Monoclinic In2Pd4SnSbBi2 from first principles

In2Pd4SnSbBi2 was modelled from InAu2SnBi (C2/m) by replacing Au by Pd, then replacing 50% of the Sn by Sb in an ordered pattern.

r2SCAN: meta-GGA DFT, gave the structure
HSE06: hybrid DFT, relaxed for itself
PBEsol: plane-wave DFT, relaxed for itself
PET-OMat-S: machine-learned potential, relaxed for itself

Computing times, on virtual CPUs of a shared AMD EPYC server
Method | k-points | One run
r2SCAN | 7×7×7 | 2.8 min on 2 CPUs
PBEsol | 7×7×7 | 3.2 min on 1 CPU
r2SCAN+SOC | 7×7×7 | 3.5 min on 6 CPUs
HSE06 | 7×7×7 | 90 s on 16 CPUs
PET-OMat-S | n/a | under 1 s on 1 CPU
One run is the wall time to compute the 10-atom cell from scratch, at fixed geometry with those k-points, plus any analysis of its bands, orbitals and charges, which differs between methods.

HSE06 tends to make a metal's bands too wide and its moments too large, so a GGA is often nearer to measurement. The density of states is a broadened average over interpolated bands, and can be 20% or more from the value at the Fermi level itself.

Monoclinic, Cm (No. 8), with a = 13.588 Å, b = 4.381 Å, c = 9.900 Å, β = 129.7°
In 2a (0.1343, 0, 0.063), 2a (0.8688, 0, 0.942)
Sb 2a (0.2695, 0, 0.650)
Sn 2a (0.7324, 0, 0.350)
Pd 2a (0.0846, 0, 0.294), 2a (0.9148, 0, 0.707), 2a (0.2103, 0, 0.868), 2a (0.7887, 0, 0.130)
Bi 2a (0.4580, 0, 0.307), 2a (0.5386, 0, 0.688)

Property | r2SCAN | HSE06 | PBEsol | PET-OMat-S
Formation energy (eV/atom) | −0.354 | −0.472 | −0.360 | −0.335
Volume per atom (Å³) | 22.67 | 22.53 | 22.14 | 23.21
Bulk modulus (GPa) | 88 | n/a | 93 | 79
Density of states within 0.4 eV of E_F (states/eV per atom) | 0.37 | 0.32 | 0.39 | n/a
Shear modulus (GPa) | 26 | n/a | 26 | 22
Debye temperature from elasticity (K) | 193 | n/a | 195 | 179

It has no band gap in r2SCAN. It has none in HSE06 either.

At 0 K, PBEsol finds no imaginary vibration at the zone centre.